Computed properties of Nd2ZnVO6 (P4/mmm)

Nd2ZnVO6 was derived from Nd2ZnTiO6 (P4/mmm; itself made from NdAlO3 by substitution) by replacing Ti by V.

We optimised the atoms and lattice with plane-wave PBEsol in VASP, keeping the symmetry. For comparison we relaxed it with the machine-learned potential MACE-MPA-0.

Computing times, on virtual CPUs of a shared Intel Xeon server
Method | k-points | One run
PBEsol (VASP) | 9×9×5 | 2.2 min on 16 CPUs
HSEsol (VASP) | 5×5×3 | 28 min on 16 CPUs
MACE-MPA-0 | n/a | under 1 s on 1 CPU
One run is the wall time to compute the 10-atom cell from scratch, at fixed geometry with those k-points, plus any analysis of its bands, orbitals and charges, which differs between methods.

A machine-learned potential finds that this structure, once disturbed, distorts and gains at least 170 meV per atom. PBEsol often misses the gap of magnetic compounds like this one. PBEsol: Without U the 4f levels lie too near the Fermi level. The density of states is a broadened average over interpolated bands, and can be 20% or more from the value at the Fermi level itself. The spins were started parallel, and another order may lie lower.

The crystal is tetragonal (P4/mmm). Its primitive cell in fractional coordinates:
a, b, c = 3.819, 3.819, 7.802 Å; α, β, γ = 90°, 90°, 90°
O 0 0 0.2653
O 0 0.5 0
O 0.5 0 0
O 0 0 0.7347
O 0 0.5 0.5
O 0.5 0 0.5
V 0 0 0.5
Zn 0 0 0
Nd 0.5 0.5 0.2285
Nd 0.5 0.5 0.7715

At 0 K, MACE-MPA-0 finds it unstable, with imaginary vibration at the zone centre (down to 122i cm⁻¹).

Property | Method and value
Formation energy (eV/atom) | PBEsol gives −2.650
Spin moment per atom (μB) | PBEsol gives 0.69
Volume per atom (Å³) | PBEsol gives 11.38, MACE-MPA-0 gives 12.04
Density of states at E_F (states/eV per atom) | PBEsol gives 1.71

It has no band gap in PBEsol, and the states at the Fermi level are mainly Nd f.